TlAlSSe (Pm)

This crystal was modelled from InGaSSe (Pm; itself made from InSe by substitution) by replacing Ga by Al, then replacing In by Tl.

How was it computed?
r2SCAN+D3(BJ): meta-GGA DFT (our DFT code), gave the structure
HSE06+D3(BJ): hybrid DFT (our DFT code), relaxed for itself

Computing times, on virtual CPUs of a shared Intel Xeon server
Method | k-points | One run
r2SCAN+D3(BJ) (our DFT code) | 6×10×5 | 3.1 min on 2 CPUs
r2SCAN+rVV10 (VASP) | 6×10×5 | not given
HISS (our DFT code) | 4×6×3 | 2.8 min on 2 CPUs
HSE06+D3(BJ) (our DFT code) | 6×10×5 | 3.3 min on 8 CPUs
One run is the wall time to compute the 8-atom cell from scratch, at fixed geometry with those k-points, plus any analysis of its bands, orbitals and charges, which differs between methods.

Spin-orbit coupling is left out of the properties listed below, though the crystal holds Tl. The formation energy's elemental references include the S8 molecule. HSE06+D3(BJ) (our DFT code): In tests on layered crystals, this functional made a layer's own lattice about 1% too small, and put the layers about 3% too close.

What does the calculation predict?
Band gap (eV): r2SCAN+D3(BJ) gives 0.32, HSE06+D3(BJ) gives 0.83
Formation energy (eV/atom): r2SCAN+D3(BJ) gives −0.565, HSE06+D3(BJ) gives −0.538
Volume per atom (Å³): r2SCAN+D3(BJ) gives 26.39, HSE06+D3(BJ) gives 25.07
Harmonic-mean electron mass (m_e): r2SCAN+D3(BJ) gives 0.303, HSE06+D3(BJ) gives 0.293

In r2SCAN+D3(BJ) the valence edge is mainly S p and Se p. VdW-DF2 in the program VASP disagrees on the volume per atom, giving 29.95 Å³. Local-orbital vdW-DF-cx in the program SIESTA disagrees on the band gap, giving 0.00 eV. RPA@r2SCAN in the program VASP has no result, as it didn't converge within the allowed steps.

What is known of its stability?
At 0 K, r2SCAN+D3(BJ) finds no imaginary vibration at the zone centre.

Where are the atoms?
The crystal is monoclinic (Pm). Its primitive cell in JSON:
{"lattice_angstrom": [[6.7464, 0.0, -0.063], [0.0, 3.8386, 0.0], [-2.3245, 0.0, 8.1747]], "species": ["S", "S", "Al", "Al", "Se", "Se", "Tl", "Tl"], "fractional": [[0.6414, 0.0, 0.8461], [0.0983, 0.5, 0.8876], [0.0966, 0.0, 0.3206], [0.9856, 0.0, 0.9982], [0.8678, 0.0, 0.4978], [0.2987, 0.5, 0.4632], [0.619, 0.5, 0.3371], [0.5081, 0.5, 0.9955]]}